Relaxed structures: Al5P2AsSb2

In Al5P2AsSb2, a fraction x of the P atoms was replaced by N. Every composition used one cell of 10 atoms with 2 of these sites, and the atoms and the lattice relaxed.

Al5P2AsSb2 (Imm2), relaxed in PBEsol (VASP):
{"group": "Imm2", "cell": {"a": 4.087, "b": 20.468, "c": 5.778}, "sites": [["Al", "2b", 0, 0.5, 0.9922], ["Al", "4d", 0, 0.1034, 0.0308], ["Al", "4d", 0, 0.2895, 0.9744], ["As", "2a", 0, 0, 0.2527], ["P", "4d", 0, 0.2025, 0.249], ["Sb", "4d", 0, 0.3936, 0.2484]]}

Al5PNAsSb2 (Cm), unstable to distortion according to a learned potential, relaxed in PBEsol (VASP):
{"group": "Cm", "cell": {"a": 20.799, "b": 3.892, "c": 5.432, "beta": 105.07}, "sites": [["Al", "2a", 0.0008, 0.5, 0.4877], ["Al", "2a", 0.1036, 0, 0.0439], ["Al", "2a", 0.2271, 0.5, 0.7336], ["Al", "2a", 0.2904, 0, 0.3867], ["Al", "2a", 0.3779, 0.5, 0.8148], ["As", "2a", 0.4919, 0.5, 0.7437], ["N", "2a", 0.2957, 0.5, 0.5571], ["P", "2a", 0.2119, 0, 0.971], ["Sb", "2a", 0.114, 0.5, 0.368], ["Sb", "2a", 0.3868, 0, 0.1435]]}

Al5N2AsSb2 (Imm2), relaxed in PBEsol (VASP):
{"group": "Imm2", "cell": {"a": 3.194, "b": 21.61, "c": 4.958}, "sites": [["Al", "2b", 0, 0.5, 0.0373], ["Al", "4d", 0, 0.1254, 0.1819], ["Al", "4d", 0, 0.2717, 0.9251], ["As", "2a", 0, 0, 0.1499], ["N", "4d", 0, 0.2177, 0.2219], ["Sb", "4d", 0, 0.3814, 0.2025]]}
